Relaxed structures: Sc2Se2Te

The amount of P in strained Sc2Se2Te was varied, by putting it in place of one Se atom (3-fold site) in cells of 35, 20 and 10 atoms. In each cell the atoms and the lattice normal to the strained plane relaxed.

Sc2Se2Te (R3m), under -1% of biaxial strain in the (0001) plane, relaxed in PBE+D3(BJ) (VASP):
{"group": "R3m", "cell": {"a": 3.841, "c": 28.528}, "sites": [["Sc", "3a", 0, 0, 0.3905], ["Sc", "3a", 0, 0, 0.6028], ["Se", "3a", 0, 0, 0.7717], ["Se", "3a", 0, 0, 0.9961], ["Te", "3a", 0, 0, 0.2099]]}

P substituting for Se (3-fold site) in Sc2Se2Te (R3m), under -1% of biaxial strain in the (0001) plane, 7.14% P, relaxed in PBE+D3(BJ) (VASP):
{"group": "R3", "cell": {"a": 10.163, "c": 28.457}, "sites": [["P", "3a", 0, 0, 0.2302], ["Sc", "3a", 0, 0, 0.3962], ["Sc", "3a", 0, 0, 0.6092], ["Sc", "9b", 0.0458, 0.2286, 0.2746], ["Sc", "9b", 0.0473, 0.2382, 0.063], ["Sc", "9b", 0.1418, 0.7128, 0.3962], ["Sc", "9b", 0.1441, 0.7161, 0.6089], ["Se", "3a", 0, 0, 0.0045], ["Se", "9b", 0.0468, 0.238, 0.6711], ["Se", "9b", 0.0491, 0.238, 0.895], ["Se", "9b", 0.1421, 0.7148, 0.0048], ["Se", "9b", 0.1423, 0.7128, 0.2283], ["Te", "3a", 0, 0, 0.7909], ["Te", "9b", 0.0484, 0.2384, 0.4575], ["Te", "9b", 0.1442, 0.7138, 0.7915]]}

P substituting for Se (3-fold site) in Sc2Se2Te (R3m), under -1% of biaxial strain in the (0001) plane, 12.5% P, relaxed in PBE+D3(BJ) (VASP):
{"group": "R3m", "cell": {"a": 7.683, "c": 28.289}, "sites": [["P", "3a", 0, 0, 0.7702], ["Sc", "3a", 0, 0, 0.3917], ["Sc", "3a", 0, 0, 0.6031], ["Sc", "9b", 0.0021, 0.501, 0.6044], ["Sc", "9b", 0.0112, 0.5056, 0.3924], ["Se", "3a", 0, 0, 0.9959], ["Se", "9b", 0.0001, 0.5001, 0.9949], ["Se", "9b", 0.1676, 0.3351, 0.1055], ["Te", "3a", 0, 0, 0.2086], ["Te", "9b", 0.1679, 0.3358, 0.541]]}

P substituting for Se (3-fold site) in Sc2Se2Te (R3m), under -1% of biaxial strain in the (0001) plane, 25% P, spin-polarized, relaxed in PBE+D3(BJ) (VASP):
10
Lattice="-3.8413 0 0 1.9207 3.3267 0 0 -2.2178 -18.4717" pbc="T T T"
Se -1.921 1.109 -18.228
Sc 0 0 -16.569
Te -1.921 -1.109 -14.785
P -1.921 1.109 -12.296
Sc 0 0 -10.989
Se -1.921 -1.109 -9.25
Sc -1.921 1.109 -7.628
Te 0 0 -5.866
Se 0 2.218 -2.869
Sc -1.921 1.109 -1.502
